Computed properties of ZnSiO3 (Imm2)

The starting structure is that of Ga2O3 (C2/m), with Ga replaced by equal parts of Zn and Si in one ordered arrangement.

How was it computed?
We optimised the atoms and lattice with plane-wave PBEsol in VASP, keeping the symmetry. For comparison we relaxed it with the machine-learned potential MACE-MPA-0.

Computing times, on virtual CPUs of a shared server
Method | k-points | One run
PBEsol (VASP) | 9×9×9 | 3.2 min on 2 CPUs
MACE-MPA-0 | n/a | under 1 s on 1 CPU
One run is the wall time to compute the 10-atom cell from scratch, at fixed geometry with those k-points, plus any analysis of its bands, orbitals and charges, which differs between methods.

What does the calculation predict?
Property | PBEsol | MACE-MPA-0
Band gap (eV) | 2.51 | n/a
Formation energy (eV/atom) | −2.203 | −2.198
Volume per atom (Å³) | 8.77 | 9.16
Bulk modulus (GPa) | n/a | 194
Harmonic-mean electron mass (m_e) | 0.332 | n/a
Harmonic-mean hole mass (m_e) | 0.97 | n/a

In PBEsol the gap is direct; the valence edge is mainly O p; the conduction edge is mainly Zn s and O s.

What is known of its stability?
At 0 K, MACE-MPA-0 finds no imaginary vibration in a supercell of 20 atoms.

Where are the atoms?
The crystal is orthorhombic (Imm2). Its primitive cell in POSCAR format:
ZnSiO3
1.0
0 0 -2.7513
0 -5.8678 0
-5.4311 -2.9339 1.3756
O Si Zn
6 2 2
Direct
0.5422 0.3024 0.0845
0.4834 0.8552 0.9668
0.8166 0.522 0.6332
0.15 0.4951 0.3
0.15 0.8882 0.3
0.7578 0.0869 0.5155
0.65 0.6927 0.3
0.15 0.1909 0.3
0.3944 0.2388 0.7889
0.9056 0.7276 0.8111

Zn has 4 O at 1.98 to 2.03 Å; Si has 6 O at 1.78 to 1.81 Å.